CsNaLi2Te2 (P4mm)

This crystal was derived from CsKLi2Te2 (P4mm) by replacing K by Na.

Method
PBEsol: plane-wave DFT (VASP), gave the structure
HSE06: hybrid DFT (VASP), relaxed for itself

Computing times, on virtual CPUs of a shared Intel Xeon server
Method | k-points | One run
PBEsol (VASP) | 5×5×3 | not given
r2SCAN (VASP) | 5×5×3 | not given
TASK (GPAW) | 5×5×3 | 66 s on 2 CPUs
HSEsol (VASP) | 3×3×2 | not given
HSE06 (VASP) | 4×4×2 | not given
One run is the wall time to compute the 6-atom cell from scratch, at fixed geometry with those k-points, plus any analysis of its bands, orbitals and charges, which differs between methods. Semilocal runs correct the energies, forces and stresses of HSE06 (VASP) for a coarse k-mesh, and a single run's time leaves them out.

Spin-orbit coupling is left out of the properties listed below, though the crystal holds Te. For the thermal conductivity, force constants were fitted to randomly displaced supercells, with k-meshes of their own, for the phonons' Boltzmann equation with three-phonon, four-phonon and isotope scattering. The crystal is perfect, ordered and at its 0 K volume, and conduction and scattering by electrons are left out. With PBEsol, half of about 90 measured crystals came within a fifth and nine in ten within a factor of 1.7, not counting the softest and most anharmonic, for which no value is given. Heat that tunnels between modes is added, by Wigner's formula. Where vibrations are sensitive to thermal motion, as here, PBEsol has typically come out a sixth too low. A random alloy can conduct several times less than an ordered one, and tens of times less if its masses differ widely. The HSE06 k-mesh is coarse, which can put its gap about 0.05 eV off.

Structure
The crystal is tetragonal (P4mm). Its primitive cell in POSCAR format:
CsNaLi2Te2
1.0
4.6552 0 0
0 4.6552 0
0 0 8.7519
Li Na Te Cs
2 1 2 1
Direct
0.5 0 0.6394
0 0.5 0.6394
0.5 0.5 0.4004
0 0 0.4417
0.5 0.5 0.8039
0 0 0.0053

Properties
Band gap (eV): PBEsol gives 1.79, HSE06 gives 2.55
Formation energy (eV/atom): PBEsol gives −1.005, HSE06 gives −1.135
Volume per atom (Å³): PBEsol gives 31.61, HSE06 gives 32.73
Mean lattice thermal conductivity at 300 K (W/(m K)): PBEsol gives 1.16

In PBEsol the gap is indirect; the valence edge is mainly Te p; the conduction edge is mainly Te s and Na s. TASK in the program GPAW disagrees on the band gap, giving 4.22 eV.

Stability
At 0 K, PBEsol finds no imaginary vibration at the zone centre.